Relaxed structures: K2S

A uniaxial stress strained K2S along [111]. Positive strain is tensile. The atoms and the rest of the lattice relaxed, so that the only stress is the imposed one.

K2S (Fm-3m), relaxed in PBEsol (VASP):
{"group": "Fm-3m", "cell": {"a": 7.344}, "sites": [["K", "8c", 0.25, 0.25, 0.25], ["S", "4a", 0, 0, 0]]}

K2S (Fm-3m), +1% uniaxial strain along [111], relaxed in PBEsol (VASP):
{"group": "R-3m", "cell": {"a": 5.177, "c": 12.847}, "sites": [["K", "6c", 0, 0, 0.2493], ["S", "3a", 0, 0, 0]]}

K2S (Fm-3m), +1% uniaxial strain along [111], relaxed in PBE (ABINIT):
{"group": "R-3m", "cell": {"a": 5.27, "c": 13.076}, "sites": [["K", "6c", 0, 0, 0.2494], ["S", "3a", 0, 0, 0]]}

K2S (Fm-3m), +2% uniaxial strain along [111], relaxed in PBEsol (VASP):
{"group": "R-3m", "cell": {"a": 5.162, "c": 12.974}, "sites": [["K", "6c", 0, 0, 0.2488], ["S", "3a", 0, 0, 0]]}

K2S (Fm-3m), +2% uniaxial strain along [111], relaxed in PBE (ABINIT):
{"group": "R-3m", "cell": {"a": 5.255, "c": 13.205}, "sites": [["K", "6c", 0, 0, 0.249], ["S", "3a", 0, 0, 0]]}

K2S (Fm-3m), +3% uniaxial strain along [111], relaxed in PBEsol (VASP):
{"group": "R-3m", "cell": {"a": 5.147, "c": 13.101}, "sites": [["K", "6c", 0, 0, 0.2483], ["S", "3a", 0, 0, 0]]}

K2S (Fm-3m), +3% uniaxial strain along [111], relaxed in PBE (ABINIT):
{"group": "R-3m", "cell": {"a": 5.24, "c": 13.335}, "sites": [["K", "6c", 0, 0, 0.2487], ["S", "3a", 0, 0, 0]]}

K2S (Fm-3m), +3% uniaxial strain along [111], other dimensions held, relaxed in PBEsol (VASP):
{"group": "R-3m", "cell": {"a": 5.193, "c": 13.101}, "sites": [["K", "6c", 0, 0, 0.2488], ["S", "3a", 0, 0, 0]]}

K2S (Fm-3m), +3% uniaxial strain along [111], other dimensions held, relaxed in PBE (ABINIT):
{"group": "R-3m", "cell": {"a": 5.285, "c": 13.335}, "sites": [["K", "6c", 0, 0, 0.2491], ["S", "3a", 0, 0, 0]]}
